Relaxed structures: TiGeSi

In TiGeSi, one Si atom in 12 was replaced by Zn, As or Sn. All runs used one cell of 36 atoms, in which the atoms and the lattice relaxed.

Zn substituting for Si in TiGeSi (F222), 1 in 12, relaxed in r2SCAN:
36
Lattice="0 -8.442 0 -7.3754 0 4.3402 -7.3693 0 -4.3298" pbc="T T T"
Ge -7.362 -7.05 -4.318
Ti -7.371 -4.206 -4.318
Ge -7.343 -1.374 -4.311
Zn -6.142 -7.761 -2.163
Ti -8.638 -6.302 -2.162
Si -6.142 -4.947 -2.163
Si -8.609 -3.506 -2.156
Ti -6.142 -2.19 -2.163
Si -8.531 -0.667 -2.154
Si -3.753 -0.667 -2.173
Ti -12.256 -0.018 -0.066
Ge -9.83 -7.069 0.007
Ge -4.923 -7.05 -0.009
Ge -12.306 -5.653 0.03
Ge -7.354 -5.653 -0.016
Ge -2.457 -5.608 0.002
Ti -9.83 -4.239 0.007
Ti -4.914 -4.206 -0.009
Ge -12.277 -2.838 0
Ge -7.383 -2.838 0.014
Ge -2.457 -2.814 0.002
Ge -9.83 -1.383 0.007
Ge -4.941 -1.374 -0.015
Ti -2.457 -0.014 0.002
Ti -7.404 -0.018 0.08
Si -3.682 -7.715 2.143
Si -8.608 -7.715 2.201
Ti -11.022 -6.302 2.176
Ti -6.145 -6.339 2.172
Si -8.588 -4.932 2.172
Si -3.702 -4.932 2.172
Si -11.05 -3.506 2.17
Si -6.145 -3.52 2.172
Ti -8.601 -2.094 2.18
Ti -3.689 -2.094 2.164
Si -6.145 -0.696 2.172

Zn substituting for Si in TiGeSi (F222), 1 in 12, relaxed in PBEsol:
36
Lattice="0 -8.3677 0 -7.3294 0 4.327 -7.3242 0 -4.3182" pbc="T T T"
Ge -7.314 -6.983 -4.304
Ti -7.325 -4.171 -4.307
Ge -7.301 -1.372 -4.302
Zn -6.104 -7.689 -2.158
Ti -8.583 -6.249 -2.157
Si -6.104 -4.902 -2.158
Si -8.555 -3.482 -2.152
Ti -6.104 -2.165 -2.158
Si -3.726 -0.655 -2.167
Si -8.483 -0.655 -2.149
Ti -12.182 -0.017 -0.062
Ge -9.769 -6.999 0.006
Ge -4.894 -6.983 -0.011
Ge -12.225 -5.605 0.024
Ge -7.313 -5.605 -0.012
Ge -2.442 -5.567 0.001
Ti -9.769 -4.199 0.006
Ti -4.884 -4.171 -0.008
Ge -12.202 -2.806 0
Ge -7.336 -2.806 0.012
Ge -2.442 -2.784 0.001
Ge -9.769 -1.38 0.006
Ge -4.907 -1.372 -0.013
Ti -2.442 -0.013 0.001
Ti -7.356 -0.017 0.074
Si -3.66 -7.658 2.138
Si -8.554 -7.658 2.192
Ti -6.107 -6.282 2.165
Ti -10.955 -6.249 2.169
Si -8.537 -4.878 2.165
Si -3.677 -4.878 2.165
Si -10.983 -3.482 2.163
Si -6.107 -3.497 2.165
Ti -8.549 -2.078 2.172
Ti -3.665 -2.078 2.158
Si -6.107 -0.683 2.165

Sn substituting for Si in TiGeSi (F222), 1 in 12, relaxed in r2SCAN:
36
Lattice="0 -8.4876 0 -7.4066 0 4.3468 -7.4069 0 -4.3473" pbc="T T T"
Si -11.073 -7.787 -2.172
Sn -6.172 -7.771 -2.174
Ti -8.683 -6.33 -2.18
Si -11.113 -4.948 -2.166
Si -6.172 -4.884 -2.174
Si -8.646 -3.516 -2.168
Ti -6.172 -2.182 -2.174
Si -8.676 -0.767 -2.162
Ti -12.295 -0.043 -0.078
Ge -9.876 -7.088 0
Ge -12.348 -5.663 0.002
Ge -7.403 -5.663 -0.002
Ge -2.469 -5.6 0
Ti -9.876 -4.259 0
Ti -4.936 -4.232 -0.001
Ti -0.002 -4.232 0.001
Ge -12.345 -2.86 -0.009
Ge -7.407 -2.86 0.008
Ge -2.469 -2.838 0
Ge -14.805 -1.395 0.003
Ge -9.876 -1.419 0
Ge -4.946 -1.395 -0.004
Ti -2.469 -0.005 0
Ge -4.848 -7.044 0.082
Ti -7.456 -0.043 0.078
Si -8.678 -7.787 2.171
Ti -6.172 -6.359 2.173
Ti -11.069 -6.33 2.179
Si -8.638 -4.948 2.166
Si -11.105 -3.516 2.167
Si -6.172 -3.537 2.173
Ti -8.638 -2.118 2.174
Ti -3.706 -2.118 2.172
Si -11.075 -0.767 2.161
Si -6.172 -0.698 2.173
Ge -7.496 -7.044 4.264

Sn substituting for Si in TiGeSi (F222), 1 in 12, relaxed in PBEsol:
36
Lattice="0 -8.4103 0 -7.362 0 4.3357 -7.3613 0 -4.3344" pbc="T T T"
Ge -7.354 -1.388 -4.331
Si -11.009 -7.725 -2.163
Sn -6.135 -7.703 -2.167
Ti -8.629 -6.276 -2.173
Si -11.047 -4.895 -2.159
Si -6.135 -4.834 -2.167
Si -8.595 -3.498 -2.162
Ti -6.135 -2.16 -2.167
Si -8.627 -0.747 -2.155
Ti -12.222 -0.04 -0.072
Ge -9.816 -7.017 0.001
Ge -12.273 -5.618 0.004
Ge -7.358 -5.618 -0.002
Ge -2.454 -5.556 0
Ti -9.816 -4.219 0.001
Ti -4.906 -4.193 0
Ti -0.001 -4.193 0
Ge -12.269 -2.826 -0.005
Ge -7.362 -2.826 0.007
Ge -2.454 -2.802 0
Ge -9.816 -1.415 0.001
Ge -4.915 -1.388 -0.003
Ti -2.454 -0.002 0
Ge -4.823 -6.974 0.08
Ti -7.409 -0.04 0.074
Si -8.622 -7.725 2.165
Ti -11.002 -6.276 2.175
Ti -6.135 -6.302 2.168
Si -8.584 -4.895 2.161
Si -11.036 -3.498 2.164
Si -6.135 -3.512 2.168
Ti -8.586 -2.101 2.169
Ti -3.684 -2.101 2.167
Si -11.005 -0.747 2.157
Si -6.135 -0.684 2.168
Ge -7.446 -6.974 4.256
